Relaxed structures: Ge

In pure Ge, every Ge atom was replaced by C or Sn. Each began in the structure of Ge, and the atoms and the lattice relaxed within its symmetry.

Sn (Fd-3m), relaxed in LDA (SIESTA):
{"group": "Fd-3m", "origin": 2, "cell": {"a": 6.502}, "sites": [["Sn", "8b", 0.125, 0.125, 0.625]]}
